Relaxed structures: RuNi6Zn

One point defect at a time was put into RuNi6Zn: Ni vacancy (next to 8 Ni, 2 Ru and 2 Zn); Ru-on-Zn antisite; H interstitial. The perfect cell has 32 atoms. Its lattice was held, and the atoms relaxed.

A neutral Ni vacancy (next to 8 Ni, 2 Ru and 2 Zn) in RuNi6Zn (P4/mmm), 32-atom cell, spin-polarized, relaxed in r2SCAN:
{"group": "Imm2", "cell": {"a": 7.085, "b": 7.085, "c": 14.141}, "sites": [["Ni", "2a", 0, 0, 0.1248], ["Ni", "2a", 0, 0, 0.6225], ["Ni", "2a", 0, 0, 0.876], ["Ni", "2b", 0, 0.5, 0.1284], ["Ni", "2b", 0, 0.5, 0.3768], ["Ni", "2b", 0, 0.5, 0.6219], ["Ni", "2b", 0, 0.5, 0.8756], ["Ni", "4c", 0.2458, 0.5, 0.9996], ["Ni", "4c", 0.2486, 0.5, 0.4999], ["Ni", "4c", 0.2489, 0.5, 0.2499], ["Ni", "4c", 0.249, 0.5, 0.7494], ["Ni", "8e", 0.2471, 0.2508, 0.8762], ["Ni", "8e", 0.2498, 0.2501, 0.624], ["Ru", "4d", 0, 0.242, 0.2549], ["Ru", "4d", 0, 0.2496, 0.7493], ["Zn", "4d", 0, 0.2403, 0.4955], ["Zn", "4d", 0, 0.2496, 0.0012]]}

A neutral Ni vacancy (next to 8 Ni, 2 Ru and 2 Zn) in RuNi6Zn (P4/mmm), 32-atom cell, spin-polarized, relaxed in PBEsol:
{"group": "Imm2", "cell": {"a": 7.065, "b": 7.065, "c": 14.109}, "sites": [["Ni", "2a", 0, 0, 0.1264], ["Ni", "2a", 0, 0, 0.6251], ["Ni", "2a", 0, 0, 0.8743], ["Ni", "2b", 0, 0.5, 0.1303], ["Ni", "2b", 0, 0.5, 0.3735], ["Ni", "2b", 0, 0.5, 0.6254], ["Ni", "2b", 0, 0.5, 0.874], ["Ni", "4c", 0.2458, 0, 0.2514], ["Ni", "4c", 0.2473, 0.5, 0.4997], ["Ni", "4c", 0.2473, 0.5, 0.9994], ["Ni", "4c", 0.2487, 0, 0.7504], ["Ni", "8e", 0.249, 0.2501, 0.6259], ["Ni", "8e", 0.2494, 0.2505, 0.8735], ["Ru", "4d", 0, 0.246, 0.2522], ["Ru", "4d", 0, 0.2514, 0.7499], ["Zn", "4d", 0, 0.2412, 0.4958], ["Zn", "4d", 0, 0.2498, 0.0009]]}

A neutral Ru-on-Zn antisite in RuNi6Zn (P4/mmm), 32-atom cell, spin-polarized, relaxed in r2SCAN:
{"group": "I4/mmm", "cell": {"a": 7.085, "c": 14.141}, "sites": [["Ni", "8f", 0.25, 0.25, 0.25], ["Ni", "8h", 0.25, 0.25, 0.5], ["Ni", "16n", 0, 0.2499, 0.3754], ["Ni", "16n", 0, 0.2505, 0.1239], ["Ru", "2b", 0, 0, 0.5], ["Ru", "4d", 0, 0.5, 0.25], ["Ru", "4e", 0, 0, 0.2489], ["Zn", "2a", 0, 0, 0], ["Zn", "4c", 0, 0.5, 0]]}

A neutral Ru-on-Zn antisite in RuNi6Zn (P4/mmm), 32-atom cell, spin-polarized, relaxed in PBEsol:
{"group": "I4/mmm", "cell": {"a": 7.065, "c": 14.109}, "sites": [["Ni", "8f", 0.25, 0.25, 0.25], ["Ni", "8h", 0.2486, 0.2486, 0.5], ["Ni", "16n", 0, 0.2486, 0.1255], ["Ni", "16n", 0, 0.2505, 0.3744], ["Ru", "2b", 0, 0, 0.5], ["Ru", "4d", 0, 0.5, 0.25], ["Ru", "4e", 0, 0, 0.2499], ["Zn", "2a", 0, 0, 0], ["Zn", "4c", 0, 0.5, 0]]}

A neutral H interstitial in RuNi6Zn (P4/mmm), 32-atom cell, relaxed in r2SCAN:
{"group": "I4mm", "cell": {"a": 7.085, "c": 14.141}, "sites": [["H", "2a", 0, 0, 0.6291], ["Ni", "2a", 0, 0, 0.2463], ["Ni", "2a", 0, 0, 0.4948], ["Ni", "2a", 0, 0, 0.7491], ["Ni", "2a", 0, 0, 0.9952], ["Ni", "4b", 0, 0.5, 0.2463], ["Ni", "4b", 0, 0.5, 0.496], ["Ni", "8d", 0, 0.249, 0.1199], ["Ni", "8d", 0, 0.2499, 0.3721], ["Ni", "8d", 0, 0.2512, 0.8717], ["Ni", "8d", 0, 0.2546, 0.6201], ["Ru", "8c", 0.2485, 0.2485, 0.9952], ["Zn", "8c", 0.2493, 0.2493, 0.2462]]}

A neutral H interstitial in RuNi6Zn (P4/mmm), 32-atom cell, relaxed in PBEsol:
{"group": "I4mm", "cell": {"a": 7.065, "c": 14.109}, "sites": [["H", "2a", 0, 0, 0.6287], ["Ni", "2a", 0, 0, 0.2463], ["Ni", "2a", 0, 0, 0.4948], ["Ni", "2a", 0, 0, 0.7492], ["Ni", "2a", 0, 0, 0.9953], ["Ni", "4b", 0, 0.5, 0.2463], ["Ni", "4b", 0, 0.5, 0.4959], ["Ni", "8d", 0, 0.249, 0.1197], ["Ni", "8d", 0, 0.25, 0.3723], ["Ni", "8d", 0, 0.2511, 0.8719], ["Ni", "8d", 0, 0.2546, 0.6199], ["Ru", "8c", 0.2486, 0.2486, 0.9952], ["Zn", "8c", 0.2493, 0.2493, 0.2462]]}
